Relaxed structures: Mo2Re2SSe7

A uniaxial stress strained Mo2Re2SSe7 along [001]. Positive strain is tensile. Indices refer to the conventional cell of the ordered crystal (Cm). The atoms and the rest of the lattice relaxed, so that the only stress is the imposed one.

Mo2Re2SSe7 (Cm), unstable to distortion according to a learned potential, relaxed in rev-vdW-DF2 (VASP):
{"group": "Cm", "cell": {"a": 26.615, "b": 3.219, "c": 5.776, "beta": 102.5}, "sites": [["Mo", "2a", 0.3738, 0.5, 0.2036], ["Mo", "2a", 0.3741, 0, 0.7046], ["Re", "2a", 0.1273, 0.5, 0.2462], ["Re", "2a", 0.1275, 0, 0.8426], ["S", "2a", 0.1916, 0.5, 0.0214], ["Se", "2a", 0.0551, 0.5, 0.8893], ["Se", "2a", 0.0695, 0, 0.4193], ["Se", "2a", 0.1852, 0, 0.5329], ["Se", "2a", 0.309, 0.5, 0.4707], ["Se", "2a", 0.3091, 0, 0.9698], ["Se", "2a", 0.4387, 0.5, 0.5985], ["Se", "2a", 0.439, 0, 0.101]]}

Mo2Re2SSe7 (Cm), -1.6% uniaxial strain along [001], relaxed in r2SCAN+D3(BJ) (VASP):
{"group": "Cm", "cell": {"a": 26.625, "b": 3.233, "c": 5.685, "beta": 102.31}, "sites": [["Mo", "2a", 0.3739, 0.5, 0.2051], ["Mo", "2a", 0.3741, 0, 0.7059], ["Re", "2a", 0.1272, 0.5, 0.246], ["Re", "2a", 0.1273, 0, 0.841], ["S", "2a", 0.1908, 0.5, 0.0176], ["Se", "2a", 0.0562, 0.5, 0.8864], ["Se", "2a", 0.0699, 0, 0.417], ["Se", "2a", 0.1847, 0, 0.53], ["Se", "2a", 0.3096, 0.5, 0.4738], ["Se", "2a", 0.3097, 0, 0.9732], ["Se", "2a", 0.4382, 0.5, 0.601], ["Se", "2a", 0.4385, 0, 0.103]]}

Mo2Re2SSe7 (Cm), -1.6% uniaxial strain along [001], relaxed in rev-vdW-DF2 (VASP):
{"group": "Cm", "cell": {"a": 26.693, "b": 3.234, "c": 5.683, "beta": 102.25}, "sites": [["Mo", "2a", 0.3738, 0.5, 0.2047], ["Mo", "2a", 0.3741, 0, 0.7057], ["Re", "2a", 0.1272, 0.5, 0.2462], ["Re", "2a", 0.1275, 0, 0.8416], ["S", "2a", 0.1917, 0.5, 0.0185], ["Se", "2a", 0.0551, 0.5, 0.8864], ["Se", "2a", 0.0691, 0, 0.4166], ["Se", "2a", 0.1856, 0, 0.5307], ["Se", "2a", 0.309, 0.5, 0.4731], ["Se", "2a", 0.309, 0, 0.9723], ["Se", "2a", 0.4388, 0.5, 0.6009], ["Se", "2a", 0.4391, 0, 0.1033]]}

Mo2Re2SSe7 (Cm), -0.8% uniaxial strain along [001], relaxed in r2SCAN+D3(BJ) (VASP):
{"group": "Cm", "cell": {"a": 26.587, "b": 3.226, "c": 5.731, "beta": 102.43}, "sites": [["Mo", "2a", 0.3739, 0.5, 0.2046], ["Mo", "2a", 0.3741, 0, 0.7053], ["Re", "2a", 0.1272, 0.5, 0.2464], ["Re", "2a", 0.1273, 0, 0.8412], ["S", "2a", 0.1907, 0.5, 0.019], ["Se", "2a", 0.0562, 0.5, 0.8879], ["Se", "2a", 0.0701, 0, 0.4182], ["Se", "2a", 0.1846, 0, 0.531], ["Se", "2a", 0.3096, 0.5, 0.4727], ["Se", "2a", 0.3097, 0, 0.9721], ["Se", "2a", 0.4382, 0.5, 0.5998], ["Se", "2a", 0.4385, 0, 0.1018]]}

Mo2Re2SSe7 (Cm), -0.8% uniaxial strain along [001], relaxed in rev-vdW-DF2 (VASP):
{"group": "Cm", "cell": {"a": 26.656, "b": 3.226, "c": 5.729, "beta": 102.37}, "sites": [["Mo", "2a", 0.3738, 0.5, 0.2042], ["Mo", "2a", 0.3741, 0, 0.7052], ["Re", "2a", 0.1273, 0.5, 0.246], ["Re", "2a", 0.1275, 0, 0.8422], ["S", "2a", 0.1917, 0.5, 0.02], ["Se", "2a", 0.0551, 0.5, 0.8878], ["Se", "2a", 0.0693, 0, 0.418], ["Se", "2a", 0.1854, 0, 0.5318], ["Se", "2a", 0.309, 0.5, 0.4719], ["Se", "2a", 0.309, 0, 0.971], ["Se", "2a", 0.4387, 0.5, 0.5997], ["Se", "2a", 0.439, 0, 0.1022]]}

Mo2Re2SSe7 (Cm), +0.8% uniaxial strain along [001], relaxed in r2SCAN+D3(BJ) (VASP):
{"group": "Cm", "cell": {"a": 26.504, "b": 3.211, "c": 5.823, "beta": 102.68}, "sites": [["Mo", "2a", 0.3739, 0.5, 0.2036], ["Mo", "2a", 0.3741, 0, 0.7044], ["Re", "2a", 0.1272, 0.5, 0.2478], ["Re", "2a", 0.1273, 0, 0.8407], ["S", "2a", 0.1904, 0.5, 0.0215], ["Se", "2a", 0.0565, 0.5, 0.8909], ["Se", "2a", 0.0702, 0, 0.4201], ["Se", "2a", 0.1844, 0, 0.5327], ["Se", "2a", 0.3096, 0.5, 0.4706], ["Se", "2a", 0.3097, 0, 0.97], ["Se", "2a", 0.4382, 0.5, 0.5978], ["Se", "2a", 0.4384, 0, 0.0998]]}

Mo2Re2SSe7 (Cm), +0.8% uniaxial strain along [001], relaxed in rev-vdW-DF2 (VASP):
{"group": "Cm", "cell": {"a": 26.573, "b": 3.212, "c": 5.822, "beta": 102.63}, "sites": [["Mo", "2a", 0.3738, 0.5, 0.203], ["Mo", "2a", 0.3741, 0, 0.7041], ["Re", "2a", 0.1273, 0.5, 0.2467], ["Re", "2a", 0.1275, 0, 0.8428], ["S", "2a", 0.1915, 0.5, 0.0228], ["Se", "2a", 0.0552, 0.5, 0.8909], ["Se", "2a", 0.0697, 0, 0.4204], ["Se", "2a", 0.1851, 0, 0.5339], ["Se", "2a", 0.309, 0.5, 0.4696], ["Se", "2a", 0.3091, 0, 0.9686], ["Se", "2a", 0.4387, 0.5, 0.5974], ["Se", "2a", 0.439, 0, 0.0999]]}

Mo2Re2SSe7 (Cm), +1.6% uniaxial strain along [001], relaxed in r2SCAN+D3(BJ) (VASP):
{"group": "Cm", "cell": {"a": 26.458, "b": 3.205, "c": 5.87, "beta": 102.81}, "sites": [["Mo", "2a", 0.3739, 0.5, 0.2035], ["Mo", "2a", 0.3741, 0, 0.7042], ["Re", "2a", 0.1272, 0.5, 0.2486], ["Re", "2a", 0.1273, 0, 0.8399], ["S", "2a", 0.1902, 0.5, 0.0224], ["Se", "2a", 0.0566, 0.5, 0.8921], ["Se", "2a", 0.0703, 0, 0.4206], ["Se", "2a", 0.1844, 0, 0.5333], ["Se", "2a", 0.3096, 0.5, 0.4699], ["Se", "2a", 0.3097, 0, 0.9693], ["Se", "2a", 0.4382, 0.5, 0.5972], ["Se", "2a", 0.4385, 0, 0.0992]]}

Mo2Re2SSe7 (Cm), +1.6% uniaxial strain along [001], relaxed in rev-vdW-DF2 (VASP):
{"group": "Cm", "cell": {"a": 26.527, "b": 3.206, "c": 5.868, "beta": 102.76}, "sites": [["Mo", "2a", 0.3738, 0.5, 0.2027], ["Mo", "2a", 0.3741, 0, 0.7037], ["Re", "2a", 0.1273, 0.5, 0.2471], ["Re", "2a", 0.1275, 0, 0.8426], ["S", "2a", 0.1914, 0.5, 0.0239], ["Se", "2a", 0.0552, 0.5, 0.8921], ["Se", "2a", 0.0698, 0, 0.4212], ["Se", "2a", 0.185, 0, 0.5347], ["Se", "2a", 0.309, 0.5, 0.4687], ["Se", "2a", 0.3091, 0, 0.9677], ["Se", "2a", 0.4387, 0.5, 0.5965], ["Se", "2a", 0.439, 0, 0.0991]]}

Mo2Re2SSe7 (Cm), +1.6% uniaxial strain along [001], other dimensions held, relaxed in r2SCAN+D3(BJ) (VASP):
{"group": "Cm", "cell": {"a": 26.567, "b": 3.218, "c": 5.87, "beta": 102.75}, "sites": [["Mo", "2a", 0.3739, 0.5, 0.2036], ["Mo", "2a", 0.3741, 0, 0.7043], ["Re", "2a", 0.1272, 0.5, 0.2483], ["Re", "2a", 0.1273, 0, 0.84], ["S", "2a", 0.1899, 0.5, 0.0214], ["Se", "2a", 0.057, 0.5, 0.8919], ["Se", "2a", 0.0707, 0, 0.4205], ["Se", "2a", 0.1841, 0, 0.5326], ["Se", "2a", 0.3099, 0.5, 0.4706], ["Se", "2a", 0.31, 0, 0.9701], ["Se", "2a", 0.4378, 0.5, 0.5973], ["Se", "2a", 0.4381, 0, 0.0991]]}

Mo2Re2SSe7 (Cm), +1.6% uniaxial strain along [001], other dimensions held, relaxed in rev-vdW-DF2 (VASP):
{"group": "Cm", "cell": {"a": 26.636, "b": 3.219, "c": 5.868, "beta": 102.7}, "sites": [["Mo", "2a", 0.3738, 0.5, 0.2033], ["Mo", "2a", 0.3741, 0, 0.7042], ["Re", "2a", 0.1273, 0.5, 0.2465], ["Re", "2a", 0.1275, 0, 0.8423], ["S", "2a", 0.191, 0.5, 0.0225], ["Se", "2a", 0.0556, 0.5, 0.8917], ["Se", "2a", 0.0701, 0, 0.4208], ["Se", "2a", 0.1847, 0, 0.5336], ["Se", "2a", 0.3094, 0.5, 0.4698], ["Se", "2a", 0.3094, 0, 0.9689], ["Se", "2a", 0.4384, 0.5, 0.597], ["Se", "2a", 0.4387, 0, 0.0994]]}
